Relaxed structures: HfO2

Biaxial strain was applied to HfO2 in the (001) plane. Positive strain is tensile. The atoms and the rest of the lattice relaxed, so that the only stress is the imposed one.

HfO2 (P21/c), -3% biaxial strain in the (001) plane, relaxed in PBEsol (Quantum ESPRESSO):
{"group": "P2_1/c", "cell": {"a": 4.946, "b": 5.019, "c": 5.418, "beta": 98.73}, "sites": [["Hf", "4e", 0.2779, 0.0417, 0.2091], ["O", "4e", 0.0622, 0.1864, 0.8639], ["O", "4e", 0.4427, 0.7433, 0.9751]]}

HfO2 (P21/c), -1.5% biaxial strain in the (001) plane, relaxed in PBEsol (Quantum ESPRESSO):
{"group": "P2_1/c", "cell": {"a": 5.023, "b": 5.097, "c": 5.337, "beta": 99.12}, "sites": [["Hf", "4e", 0.2779, 0.042, 0.2081], ["O", "4e", 0.0695, 0.1699, 0.8488], ["O", "4e", 0.4443, 0.742, 0.9788]]}

HfO2 (P21/c), +1.5% biaxial strain in the (001) plane, relaxed in PBEsol (Quantum ESPRESSO):
{"group": "P2_1/c", "cell": {"a": 5.176, "b": 5.252, "c": 5.205, "beta": 100.13}, "sites": [["Hf", "4e", 0.2758, 0.0426, 0.2071], ["O", "4e", 0.0714, 0.1592, 0.8361], ["O", "4e", 0.4508, 0.742, 0.9816]]}

HfO2 (P21/c), +3% biaxial strain in the (001) plane, relaxed in PBEsol (Quantum ESPRESSO):
{"group": "P2_1/c", "cell": {"a": 5.252, "b": 5.33, "c": 5.154, "beta": 100.73}, "sites": [["Hf", "4e", 0.2749, 0.0434, 0.2067], ["O", "4e", 0.0707, 0.1567, 0.8325], ["O", "4e", 0.4544, 0.7421, 0.9816]]}

HfO2 (P21/c), +3% biaxial strain in the (001) plane, other dimensions held, relaxed in PBEsol (Quantum ESPRESSO):
{"group": "P2_1/c", "cell": {"a": 5.252, "b": 5.33, "c": 5.27, "beta": 99.87}, "sites": [["Hf", "4e", 0.2743, 0.045, 0.2078], ["O", "4e", 0.0675, 0.1667, 0.8448], ["O", "4e", 0.4559, 0.742, 0.9768]]}
